Computed properties of Ti2WRu3Si3 (Amm2)

This crystal was built from Zr2WRu3Si3 (Amm2; itself made from ZrRuSi by substitution) by replacing Zr by Ti.

How was it computed?
We optimised the atoms and lattice with plane-wave r2SCAN in VASP, keeping the symmetry. For comparison we relaxed it with the machine-learned potential PET-OMat-S.

Computing times, on virtual CPUs of a shared Intel Xeon server
Method | k-points | One run
r2SCAN (VASP) | 9×6×6 | not given
r2SCAN (GPAW) | 9×6×6 | 2.5 min on 8 CPUs
OFR2 (VASP) | 9×6×6 | not given
PET-OMat-S | n/a | under 1 s on 1 CPU
One run is the wall time to compute the 9-atom cell from scratch, at fixed geometry with those k-points, plus any analysis of its bands, orbitals and charges, which differs between methods.

A machine-learned potential finds that this structure, once disturbed, distorts and gains at least 23 meV per atom. The density of states is a broadened average over interpolated bands, and can be 20% or more from the value at the Fermi level itself.

Where are the atoms?
{"space_group": "Amm2 (No. 38)", "abc_angstrom": [3.622, 10.842, 6.48], "angles": [90, 90, 90], "sites": [["Si", "2b", 0.5, 0, 0.9844], ["Si", "4d", 0, 0.3351, 0.0054], ["Ti", "4e", 0.5, 0.205, 0.2159], ["Ru", "4d", 0, 0.3727, 0.3757], ["Ru", "2a", 0, 0, 0.2425], ["W", "2b", 0.5, 0, 0.5792]]}

What does the calculation predict?
Formation energy (eV/atom): r2SCAN gives −0.671, PET-OMat-S gives −0.644
Volume per atom (Å³): r2SCAN gives 14.14, PET-OMat-S gives 14.32
Bulk modulus (GPa): PET-OMat-S gives 212
Density of states at E_F (states/eV per atom): r2SCAN gives 0.66

It has no band gap in r2SCAN, and the states at the Fermi level are mainly Ru d, Ti d and W d.

What is known of its stability?
At 0 K, PET-OMat-S finds it unstable, with imaginary vibration in a supercell of 72 atoms (down to 121i cm⁻¹).